Computed properties of In2Ga2Al3P7 (R3m)

The starting structure is that of InP (F-43m), with 3/7 of the In replaced by Al and 2/7 of the In replaced by Ga in one ordered arrangement.

Our DFT code relaxed the cell in r2SCAN, with our DFT code's soft PAW datasets, plane waves to 500 eV, Gaussian smearing of 0.02 eV. That geometry also served for the hybrid HSE06 (our DFT code).

Computing times, on virtual CPUs of a shared AMD EPYC server
Method | k-points | One run
r2SCAN (our DFT code) | 7×7×7 | 2.2 min on 1 CPU
r2SCAN+rVV10 (our DFT code) | 7×7×7 | 77 s on 1 CPU
OFR2 (VASP) | 7×7×7 | not given
HSE06 (our DFT code) | 4×4×4 | 90 s on 2 CPUs
PBE0-1/3+SOC (our DFT code) | 4×4×4 | 5.3 min on 8 CPUs
One run is the wall time to compute the 14-atom cell from scratch, at fixed geometry with those k-points, plus any analysis of its bands, orbitals and charges, which differs between methods.

The formation energy's elemental references include orthorhombic P. For the thermal conductivity, force constants were fitted to randomly displaced supercells, with k-meshes of their own, for the phonons' Boltzmann equation with three-phonon, four-phonon and isotope scattering. The crystal is perfect, ordered and at its 0 K volume, and conduction and scattering by electrons are left out. With r2SCAN or PBEsol, half of about 90 measured crystals came within a fifth and nine in ten within a factor of 2, not counting the softest and most anharmonic, for which no value is given. A random alloy can conduct several times less than an ordered one, and tens of times less if its masses differ widely. A learned potential lacks long-range dipole forces, and is typically 10 to 25% from DFT.

data_In2Ga2Al3P7
_symmetry_space_group_name_H-M 'R3m'
_symmetry_Int_Tables_number 160
_cell_length_a 3.951
_cell_length_b 3.951
_cell_length_c 68.028
_cell_angle_alpha 90
_cell_angle_beta 90
_cell_angle_gamma 120
loop_
_atom_site_label
_atom_site_fract_x
_atom_site_fract_y
_atom_site_fract_z
Al1 0 0 0.0008
Al2 0 0 0.7135
Al3 0 0 0.4261
P1 0 0 0.0357
P2 0 0 0.7484
P3 0 0 0.4607
P4 0 0 0.1795
P5 0 0 0.8917
P6 0 0 0.6104
P7 0 0 0.323
Ga1 0 0 0.8572
Ga2 0 0 0.2882
In1 0 0 0.142
In2 0 0 0.5729

Method | Band gap (eV) | Formation energy (eV/atom) | Volume per atom (Å³) | Mean lattice thermal conductivity at 300 K (W/(m K))
r2SCAN | 1.42 | −0.548 | 21.90 | 33.1
HSE06 | 1.79 | n/a | n/a | n/a

In r2SCAN the gap is indirect; the valence edge is mainly P p; the conduction edge is mainly Al p and P s. PBE0-1/3 typically makes a semiconductor's gap 1.1 eV too wide. The hybrid PBE0-1/3+SOC in our DFT code disagrees on the band gap, giving 2.89 eV. PBEsol in our DFT code disagrees on the formation energy, giving −0.398 eV/atom.

At 0 K, r2SCAN finds no imaginary vibration at the zone centre.